Relaxed structures: SnGeSi4

In SnGeSi4, a fraction x of the Ge atoms was replaced by C. Every composition used one cell of 12 atoms with 2 of these sites, and the atoms and the lattice relaxed.

Sn2GeCSi8 (Cm), relaxed in PBEsol (GPAW):
{"group": "Cm", "cell": {"a": 10.898, "b": 3.798, "c": 12.598, "beta": 91.59}, "sites": [["C", "2a", 0.0687, 0.5, 0.6449], ["Ge", "2a", 0.0294, 0, 0.0918], ["Si", "2a", 0.0037, 0, 0.6011], ["Si", "2a", 0.0279, 0, 0.414], ["Si", "2a", 0.2403, 0, 0.4393], ["Si", "2a", 0.2424, 0, 0.0546], ["Si", "2a", 0.2537, 0.5, 0.9441], ["Si", "2a", 0.4256, 0, 0.1602], ["Si", "2a", 0.4258, 0, 0.3466], ["Si", "2a", 0.4578, 0.5, 0.9074], ["Sn", "2a", 0.0654, 0.5, 0.8175], ["Sn", "2a", 0.2592, 0.5, 0.5784]]}

SnCSi4 (Cm), relaxed in r2SCAN (VASP):
{"group": "Cm", "cell": {"a": 10.558, "b": 3.613, "c": 12.357, "beta": 91.9}, "sites": [["C", "2a", 0.014, 0, 0.9129], ["C", "2a", 0.0666, 0.5, 0.352], ["Si", "2a", 0.004, 0, 0.4014], ["Si", "2a", 0.0418, 0, 0.5938], ["Si", "2a", 0.204, 0, 0.9319], ["Si", "2a", 0.2456, 0.5, 0.0442], ["Si", "2a", 0.2548, 0, 0.5711], ["Si", "2a", 0.4332, 0, 0.8605], ["Si", "2a", 0.4449, 0, 0.6708], ["Si", "2a", 0.4602, 0.5, 0.0609], ["Sn", "2a", 0.0675, 0.5, 0.1758], ["Sn", "2a", 0.2634, 0.5, 0.4248]]}

SnCSi4 (Cm), relaxed in PBEsol (GPAW):
{"group": "Cm", "cell": {"a": 10.545, "b": 3.576, "c": 12.378, "beta": 91.83}, "sites": [["C", "2a", 0.0149, 0, 0.9117], ["C", "2a", 0.0666, 0.5, 0.3519], ["Si", "2a", 0.0046, 0, 0.401], ["Si", "2a", 0.0395, 0, 0.5931], ["Si", "2a", 0.2043, 0, 0.9303], ["Si", "2a", 0.2456, 0.5, 0.0444], ["Si", "2a", 0.2539, 0, 0.572], ["Si", "2a", 0.4337, 0, 0.8629], ["Si", "2a", 0.4433, 0, 0.6731], ["Si", "2a", 0.4611, 0.5, 0.0594], ["Sn", "2a", 0.0689, 0.5, 0.1769], ["Sn", "2a", 0.2635, 0.5, 0.4232]]}
